Relaxed structures: BaLaPt8B2

One point defect at a time was put into BaLaPt8B2: B vacancy; Pt vacancy (6-fold site). The perfect cell has 36 atoms. Its lattice was held, and the atoms relaxed.

BaLaPt8B2 (P6/mmm), relaxed in r2SCAN:
{"group": "P6/mmm", "cell": {"a": 5.577, "c": 7.605}, "sites": [["B", "2d", "1/3", "2/3", 0.5], ["Ba", "1a", 0, 0, 0], ["La", "1b", 0, 0, 0.5], ["Pt", "2c", "1/3", "2/3", 0], ["Pt", "6i", 0, 0.5, 0.3023]]}

BaLaPt8B2 (P6/mmm), relaxed in PBEsol:
{"group": "P6/mmm", "cell": {"a": 5.526, "c": 7.564}, "sites": [["B", "2d", "1/3", "2/3", 0.5], ["Ba", "1a", 0, 0, 0], ["La", "1b", 0, 0, 0.5], ["Pt", "2c", "1/3", "2/3", 0], ["Pt", "6i", 0, 0.5, 0.3013]]}

A neutral B vacancy in BaLaPt8B2 (P6/mmm), 36-atom cell, relaxed in r2SCAN:
{"group": "R32", "cell": {"a": 9.66, "c": 22.816}, "sites": [["B", "6c", 0, 0, 0.1653], ["B", "9e", 0, 0.3211, 0.5], ["Ba", "9d", 0, 0.6736, 0], ["La", "9e", 0, 0.6739, 0.5], ["Pt", "3a", 0, 0, 0], ["Pt", "6c", 0, 0, 0.3318], ["Pt", "9d", 0, 0.3471, 0], ["Pt", "18f", 0.0002, 0.1674, 0.8993], ["Pt", "18f", 0.0003, 0.1677, 0.7691], ["Pt", "18f", 0.0004, 0.1635, 0.5677]]}

A neutral B vacancy in BaLaPt8B2 (P6/mmm), 36-atom cell, relaxed in PBEsol:
{"group": "R32", "cell": {"a": 9.572, "c": 22.693}, "sites": [["B", "6c", 0, 0, 0.3347], ["B", "9d", 0, 0.3222, 0], ["Ba", "9e", 0, 0.6729, 0.5], ["La", "9d", 0, 0.6725, 0], ["Pt", "3b", 0, 0, 0.5], ["Pt", "6c", 0, 0, 0.1679], ["Pt", "9e", 0, 0.346, 0.5], ["Pt", "18f", 0.0001, 0.1675, 0.3998], ["Pt", "18f", 0.0002, 0.1674, 0.2687], ["Pt", "18f", 0.0002, 0.1631, 0.0673]]}

A neutral Pt vacancy (6-fold site) in BaLaPt8B2 (P6/mmm), 36-atom cell, relaxed in r2SCAN:
{"group": "R32", "cell": {"a": 9.66, "c": 22.816}, "sites": [["B", "3a", 0, 0, 0], ["B", "6c", 0, 0, 0.3349], ["B", "9d", 0, 0.3349, 0], ["Ba", "9e", 0, 0.6802, 0.5], ["La", "9d", 0, 0.6662, 0], ["Pt", "6c", 0, 0, 0.166], ["Pt", "9e", 0, 0.337, 0.5], ["Pt", "18f", 0.0005, 0.166, 0.2663], ["Pt", "18f", 0.0007, 0.1677, 0.9345], ["Pt", "18f", 0.001, 0.1688, 0.3989]]}

A neutral Pt vacancy (6-fold site) in BaLaPt8B2 (P6/mmm), 36-atom cell, relaxed in PBEsol:
{"group": "R32", "cell": {"a": 9.572, "c": 22.693}, "sites": [["B", "3a", 0, 0, 0], ["B", "6c", 0, 0, 0.3351], ["B", "9d", 0, 0.3356, 0], ["Ba", "9e", 0, 0.6808, 0.5], ["La", "9d", 0, 0.6658, 0], ["Pt", "6c", 0, 0, 0.166], ["Pt", "9e", 0, 0.3395, 0.5], ["Pt", "18f", 0.0004, 0.1659, 0.2662], ["Pt", "18f", 0.0008, 0.1678, 0.9343], ["Pt", "18f", 0.001, 0.1686, 0.3997]]}
